Relaxed structures: ZrN

The amount of Hf in ZrN was varied, by putting it in place of one Zr atom in cells of 36, 16 and 8 atoms. In each cell the atoms and the lattice relaxed.

Hf substituting for Zr in ZrN (P63/mmc), 5.56% Hf, relaxed in PBEsol (Quantum ESPRESSO):
{"group": "R3m", "cell": {"a": 9.476, "c": 16.325}, "sites": [["Hf", "3a", 0, 0, 0.0277], ["N", "9b", 0.2199, 0.11, 0.9449], ["N", "9b", 0.22, 0.11, 0.1106], ["N", "9b", 0.222, 0.111, 0.4445], ["N", "9b", 0.2221, 0.1111, 0.2776], ["N", "9b", 0.2222, 0.4443, 0.4445], ["N", "9b", 0.2222, 0.4443, 0.2779], ["Zr", "3a", 0, 0, 0.3611], ["Zr", "3a", 0, 0, 0.6946], ["Zr", "9b", 0.1108, 0.5554, 0.5277], ["Zr", "9b", 0.1109, 0.5554, 0.1946], ["Zr", "9b", 0.1111, 0.5555, 0.8611], ["Zr", "18c", 0.0002, 0.3333, 0.0278]]}

Hf substituting for Zr in ZrN (P63/mmc), 12.5% Hf, relaxed in PBEsol (Quantum ESPRESSO):
{"group": "Fmm2", "cell": {"a": 6.316, "b": 10.867, "c": 10.938}, "sites": [["Hf", "4a", 0, 0, 0.9582], ["N", "8c", 0, 0.1241, 0.1235], ["N", "8c", 0, 0.1252, 0.6251], ["N", "16e", 0.2475, 0.1245, 0.8757], ["Zr", "4a", 0, 0, 0.4584], ["Zr", "8b", 0.25, 0.25, 0.0418], ["Zr", "8c", 0, 0.2495, 0.2917], ["Zr", "8d", 0.2497, 0, 0.7082]]}

Hf substituting for Zr in ZrN (P63/mmc), 25% Hf, relaxed in PBEsol (Quantum ESPRESSO):
8
Lattice="3.1528 0 0 -1.5764 2.7304 0 0 0 10.857" pbc="T T T"
N 0 0 0.007
Zr 0 1.82 1.364
N 0 0 2.739
Hf 1.576 0.91 4.071
N 0 0 5.404
Zr 0 1.82 6.778
N 0 0 8.136
Zr 1.576 0.91 9.5
